Relaxed structures: In3Ga5P7As

In In3Ga5P7As, one Ga atom in 10 (site 4 of 5) was replaced by Al, Zn or Pb. All runs used one cell of 32 atoms, in which the atoms and the lattice relaxed.

In3Ga5P7As (Pmm2), relaxed in r2SCAN+rVV10:
{"group": "Pmm2", "cell": {"a": 3.967, "b": 3.973, "c": 22.645}, "sites": [["As", "1d", 0.5, 0.5, 0.6992], ["Ga", "1b", 0, 0.5, 0.1304], ["Ga", "1b", 0, 0.5, 0.3635], ["Ga", "1b", 0, 0.5, 0.8778], ["Ga", "1c", 0.5, 0, 0.2469], ["Ga", "1c", 0.5, 0, 0.7611], ["In", "1b", 0, 0.5, 0.6261], ["In", "1c", 0.5, 0, 0.0041], ["In", "1c", 0.5, 0, 0.4898], ["P", "1a", 0, 0, 0.0728], ["P", "1a", 0, 0, 0.3052], ["P", "1a", 0, 0, 0.5581], ["P", "1a", 0, 0, 0.8195], ["P", "1d", 0.5, 0.5, 0.1887], ["P", "1d", 0.5, 0.5, 0.4212], ["P", "1d", 0.5, 0.5, 0.9356]]}

Al substituting for Ga (site 4 of 5) in In3Ga5P7As (Pmm2), 1 in 10, relaxed in r2SCAN:
32
Lattice="-3.988 3.981 0 3.988 3.981 0 0 3.981 -22.7152" pbc="T T T"
In 0 3.981 -22.619
In 0 7.962 -22.622
P 0 5.972 -21.061
P 0 9.952 -21.061
Ga -1.994 5.971 -19.752
Ga 1.994 5.971 -19.752
P -1.994 7.962 -18.427
P 1.994 7.962 -18.427
Ga 0 3.981 -17.105
Ga 0 7.962 -17.106
P 0 5.972 -15.782
P 0 9.952 -15.782
Ga -1.994 5.971 -14.458
Ga 1.994 5.971 -14.458
P -1.994 7.962 -13.147
P 1.994 7.962 -13.147
In 0 3.981 -11.588
In 0 7.962 -11.59
P 0 1.989 -10.04
P 0 5.972 -10.04
In -1.994 5.971 -8.495
In 1.994 5.971 -8.495
As -1.997 3.981 -6.835
As 1.997 3.981 -6.835
Ga 0 3.981 -5.432
Al 0 7.962 -5.43
P 0 1.992 -4.102
P 0 5.97 -4.102
Ga -1.994 5.971 -2.773
Ga 1.994 5.971 -2.773
P -1.996 3.981 -1.46
P 1.996 3.981 -1.46

Al substituting for Ga (site 4 of 5) in In3Ga5P7As (Pmm2), 1 in 10, relaxed in PBEsol:
32
Lattice="-3.9778 3.9707 0 3.9778 3.9707 0 0 3.9707 -22.6167" pbc="T T T"
In 0 3.971 -22.518
In 0 7.941 -22.523
P 0 5.957 -20.971
P 0 9.926 -20.971
Ga -1.989 5.956 -19.668
Ga 1.989 5.956 -19.668
P -1.989 7.941 -18.348
P 1.989 7.941 -18.348
Ga 0 3.971 -17.031
Ga 0 7.941 -17.032
P 0 5.956 -15.713
P 0 9.927 -15.713
Ga -1.989 5.956 -14.395
Ga 1.989 5.956 -14.395
P -1.99 7.941 -13.088
P 1.99 7.941 -13.088
In 0 3.971 -11.538
In 0 7.941 -11.541
P 0 1.984 -10
P 0 5.958 -10
In -1.989 5.956 -8.465
In 1.989 5.956 -8.465
As -1.991 3.971 -6.811
As 1.991 3.971 -6.811
Ga 0 3.971 -5.408
Al 0 7.941 -5.404
P 0 1.99 -4.08
P 0 5.952 -4.08
Ga -1.989 5.956 -2.757
Ga 1.989 5.956 -2.757
P -1.991 3.971 -1.449
P 1.991 3.971 -1.449

Al substituting for Ga (site 4 of 5) in In3Ga5P7As (Pmm2), 1 in 10, relaxed in r2SCAN+rVV10:
32
Lattice="-3.9753 3.9682 0 3.9753 3.9682 0 0 3.9682 -22.646" pbc="T T T"
In 0 7.936 -22.552
In 0 3.968 -22.549
P 0 5.953 -20.995
P 0 9.92 -20.995
Ga -1.988 5.952 -19.692
Ga 1.988 5.952 -19.692
P -1.988 7.936 -18.37
P 1.988 7.936 -18.37
Ga 0 3.968 -17.053
Ga 0 7.936 -17.054
P 0 5.953 -15.734
P 0 9.92 -15.734
Ga -1.988 5.952 -14.416
Ga 1.988 5.952 -14.416
P -1.988 7.936 -13.108
P 1.988 7.936 -13.108
In 0 3.968 -11.554
In 0 7.936 -11.556
P 0 1.983 -10.01
P 0 5.954 -10.01
In -1.988 5.952 -8.47
In 1.988 5.952 -8.47
As -1.99 3.968 -6.814
As 1.99 3.968 -6.814
Ga 0 3.968 -5.415
Al 0 7.936 -5.414
P 0 1.986 -4.089
P 0 5.95 -4.089
Ga -1.988 5.952 -2.764
Ga 1.988 5.952 -2.764
P -1.99 3.968 -1.455
P 1.99 3.968 -1.455

Zn substituting for Ga (site 4 of 5) in In3Ga5P7As (Pmm2), 1 in 10, relaxed in r2SCAN:
32
Lattice="-3.9785 3.9499 0 3.9785 3.9499 0 0 3.9499 -22.8774" pbc="T T T"
In 0 3.95 -22.773
In 0 7.9 -22.798
P 0 5.931 -21.206
P 0 9.868 -21.206
Ga -1.989 5.925 -19.9
Ga 1.989 5.925 -19.9
P -1.991 7.9 -18.56
P 1.991 7.9 -18.56
Ga 0 3.95 -17.238
Ga 0 7.9 -17.241
P 0 5.926 -15.902
P 0 9.874 -15.902
Ga -1.989 5.925 -14.579
Ga 1.989 5.925 -14.579
P -1.992 7.9 -13.254
P 1.992 7.9 -13.254
In 0 3.95 -11.687
In 0 7.9 -11.7
P 0 1.969 -10.124
P 0 5.931 -10.124
In -1.989 5.925 -8.566
In 1.989 5.925 -8.566
As -2.013 3.95 -6.849
As 2.013 3.95 -6.849
Ga 0 3.95 -5.448
Zn 0 7.9 -5.399
P 0 1.98 -4.12
P 0 5.92 -4.12
Ga -1.989 5.925 -2.796
Ga 1.989 5.925 -2.796
P -2.002 3.95 -1.46
P 2.002 3.95 -1.46

Zn substituting for Ga (site 4 of 5) in In3Ga5P7As (Pmm2), 1 in 10, relaxed in PBEsol:
32
Lattice="-3.9669 3.9354 0 3.9669 3.9354 0 0 3.9354 -22.7852" pbc="T T T"
In 0 3.935 -22.683
In 0 7.871 -22.709
P 0 5.91 -21.125
P 0 9.832 -21.125
Ga -1.983 5.903 -19.823
Ga 1.983 5.903 -19.823
P -1.985 7.871 -18.486
P 1.985 7.871 -18.486
Ga 0 3.935 -17.169
Ga 0 7.871 -17.172
P 0 5.904 -15.837
P 0 9.837 -15.837
Ga -1.983 5.903 -14.518
Ga 1.983 5.903 -14.518
P -1.987 7.871 -13.196
P 1.987 7.871 -13.196
In 0 7.871 -11.65
In 0 3.935 -11.638
P 0 1.962 -10.081
P 0 5.909 -10.081
In -1.983 5.903 -8.534
In 1.983 5.903 -8.534
As -2.016 3.935 -6.817
As 2.016 3.935 -6.817
Ga 0 3.935 -5.43
Zn 0 7.871 -5.372
P 0 1.969 -4.106
P 0 5.902 -4.106
Ga -1.983 5.903 -2.786
Ga 1.983 5.903 -2.786
P -1.996 3.935 -1.454
P 1.996 3.935 -1.454

Zn substituting for Ga (site 4 of 5) in In3Ga5P7As (Pmm2), 1 in 10, relaxed in r2SCAN+rVV10:
32
Lattice="-3.9655 3.9357 0 3.9655 3.9357 0 0 3.9357 -22.809" pbc="T T T"
In 0 3.936 -22.705
In 0 7.871 -22.731
P 0 5.91 -21.142
P 0 9.832 -21.142
Ga -1.983 5.904 -19.841
Ga 1.983 5.904 -19.841
P -1.984 7.871 -18.504
P 1.984 7.871 -18.504
Ga 0 3.936 -17.187
Ga 0 7.871 -17.19
P 0 5.905 -15.855
P 0 9.838 -15.855
Ga -1.983 5.904 -14.536
Ga 1.983 5.904 -14.536
P -1.986 7.871 -13.215
P 1.986 7.871 -13.215
In 0 3.936 -11.651
In 0 7.871 -11.664
P 0 1.961 -10.091
P 0 5.91 -10.091
In -1.983 5.904 -8.538
In 1.983 5.904 -8.538
As -2.008 3.936 -6.826
As 2.008 3.936 -6.826
Ga 0 3.936 -5.434
Zn 0 7.871 -5.383
P 0 1.972 -4.109
P 0 5.899 -4.109
Ga -1.983 5.904 -2.789
Ga 1.983 5.904 -2.789
P -1.996 3.936 -1.458
P 1.996 3.936 -1.458

Pb substituting for Ga (site 4 of 5) in In3Ga5P7As (Pmm2), 1 in 10, relaxed in r2SCAN:
32
Lattice="-4.0259 4.0183 0 4.0259 4.0183 0 0 4.0183 -22.926" pbc="T T T"
In 0 8.037 -22.765
In 0 4.018 -22.698
P 0 6.044 -21.187
P 0 10.03 -21.187
Ga -2.013 6.027 -19.888
Ga 2.013 6.027 -19.888
P -2.018 8.037 -18.574
P 2.018 8.037 -18.574
Ga 0 4.018 -17.258
Ga 0 8.037 -17.272
P 0 6.034 -15.952
P 0 10.039 -15.952
Ga -2.013 6.027 -14.641
Ga 2.013 6.027 -14.641
P -2.037 8.037 -13.339
P 2.037 8.037 -13.339
In 0 8.037 -11.847
In 0 4.018 -11.746
P 0 1.959 -10.255
P 0 6.078 -10.255
In -2.013 6.027 -8.719
In 2.013 6.027 -8.719
As -1.734 4.018 -7.085
As 1.734 4.018 -7.085
Pb 0 8.037 -5.594
Ga 0 4.018 -5.369
P 0 2.135 -3.954
P 0 5.901 -3.954
Ga -2.013 6.027 -2.651
Ga 2.013 6.027 -2.651
P -2.046 4.018 -1.351
P 2.046 4.018 -1.351

Pb substituting for Ga (site 4 of 5) in In3Ga5P7As (Pmm2), 1 in 10, relaxed in PBEsol:
32
Lattice="-4.013 4.0011 0 4.013 4.0011 0 0 4.0011 -22.8363" pbc="T T T"
In 0 8.002 -22.664
In 0 4.001 -22.622
P 0 6.012 -21.107
P 0 9.992 -21.107
Ga -2.007 6.002 -19.812
Ga 2.007 6.002 -19.812
P -2.011 8.002 -18.503
P 2.011 8.002 -18.503
Ga 0 4.001 -17.189
Ga 0 8.002 -17.204
P 0 6.009 -15.887
P 0 9.995 -15.887
Ga -2.007 6.002 -14.581
Ga 2.007 6.002 -14.581
P -2.037 8.002 -13.281
P 2.037 8.002 -13.281
In 0 8.002 -11.81
In 0 4.001 -11.687
P 0 1.941 -10.211
P 0 6.061 -10.211
In -2.007 6.002 -8.684
In 2.007 6.002 -8.684
As -1.643 4.001 -7.06
As 1.643 4.001 -7.06
Pb 0 8.002 -5.677
Ga 0 4.001 -5.253
P 0 2.062 -3.944
P 0 5.94 -3.944
Ga -2.007 6.002 -2.639
Ga 2.007 6.002 -2.639
P -2.026 4.001 -1.347
P 2.026 4.001 -1.347

Pb substituting for Ga (site 4 of 5) in In3Ga5P7As (Pmm2), 1 in 10, relaxed in r2SCAN+rVV10:
32
Lattice="-4.0125 4.0036 0 4.0125 4.0036 0 0 4.0036 -22.849" pbc="T T T"
In 0 8.007 -22.689
In 0 4.004 -22.622
P 0 6.022 -21.115
P 0 9.992 -21.115
Ga -2.006 6.005 -19.821
Ga 2.006 6.005 -19.821
P -2.012 8.007 -18.512
P 2.012 8.007 -18.512
Ga 0 4.004 -17.199
Ga 0 8.007 -17.215
P 0 6.013 -15.899
P 0 10.002 -15.899
Ga -2.006 6.005 -14.592
Ga 2.006 6.005 -14.592
P -2.034 8.007 -13.295
P 2.034 8.007 -13.295
In 0 8.007 -11.813
In 0 4.004 -11.701
P 0 1.947 -10.219
P 0 6.06 -10.219
In -2.006 6.005 -8.687
In 2.006 6.005 -8.687
As -1.713 4.004 -7.06
As 1.713 4.004 -7.06
Pb 0 8.007 -5.593
Ga 0 4.004 -5.336
P 0 2.118 -3.942
P 0 5.889 -3.942
Ga -2.006 6.005 -2.643
Ga 2.006 6.005 -2.643
P -2.039 4.004 -1.348
P 2.039 4.004 -1.348
